Relaxed structures: PtZnPb2O6

The Zn and Pb atoms of PtZnPb2O6 were arranged in different patterns on the sites that they share. All patterns used one cell of 20 atoms with 6 of these sites, and the atoms and the lattice relaxed.

PtZnPb2O6 (R3), R3 order with 68% unlike pairs, relaxed in PBEsol (VASP):
{"group": "R3", "cell": {"a": 5.605, "c": 13.945}, "sites": [["O", "9b", 0.0723, 0.7169, 0.287], ["O", "9b", 0.0921, 0.3389, 0.7806], ["Pb", "3a", 0, 0, 0.4757], ["Pb", "3a", 0, 0, 0.9972], ["Pt", "3a", 0, 0, 0.7065], ["Zn", "3a", 0, 0, 0.2212]]}

PtZnPb2O6 (R3), R3 order with 74% unlike pairs, relaxed in PBEsol (VASP):
{"group": "R3", "cell": {"a": 5.477, "c": 17.275}, "sites": [["O", "9b", 0.0113, 0.6374, 0.021], ["O", "9b", 0.0278, 0.347, 0.897], ["Pb", "3a", 0, 0, 0.7819], ["Pb", "3a", 0, 0, 0.9743], ["Pt", "3a", 0, 0, 0.2915], ["Zn", "3a", 0, 0, 0.5948]]}

PtZnPb2O6 (R3), R3 order with 47% unlike pairs, relaxed in PBEsol (VASP):
{"group": "R3", "cell": {"a": 5.492, "c": 31.778}, "sites": [["O", "9b", 0.0005, 0.6221, 0.709], ["O", "9b", 0.0038, 0.2961, 0.3057], ["O", "9b", 0.0518, 0.6974, 0.5547], ["O", "9b", 0.0533, 0.37, 0.4811], ["Pb", "3a", 0, 0, 0.1086], ["Pb", "3a", 0, 0, 0.25], ["Pb", "3a", 0, 0, 0.515], ["Pb", "3a", 0, 0, 0.74], ["Pt", "3a", 0, 0, 0.3445], ["Pt", "3a", 0, 0, 0.8523], ["Zn", "3a", 0, 0, 0.003], ["Zn", "3a", 0, 0, 0.6384]]}

PtZnPb2O6 (R3), R3 order with 40% unlike pairs, unstable to distortion according to a learned potential, relaxed in PBEsol (VASP):
{"group": "R3", "cell": {"a": 5.533, "c": 30.843}, "sites": [["O", "9b", 0.0082, 0.694, 0.1065], ["O", "9b", 0.0102, 0.6232, 0.2929], ["O", "9b", 0.0186, 0.2983, 0.1803], ["O", "9b", 0.0532, 0.3691, 0.3663], ["Pb", "3a", 0, 0, 0.0043], ["Pb", "3a", 0, 0, 0.2598], ["Pb", "3a", 0, 0, 0.4783], ["Pb", "3a", 0, 0, 0.8806], ["Pt", "3a", 0, 0, 0.1415], ["Pt", "3a", 0, 0, 0.6601], ["Zn", "3a", 0, 0, 0.3782], ["Zn", "3a", 0, 0, 0.7557]]}
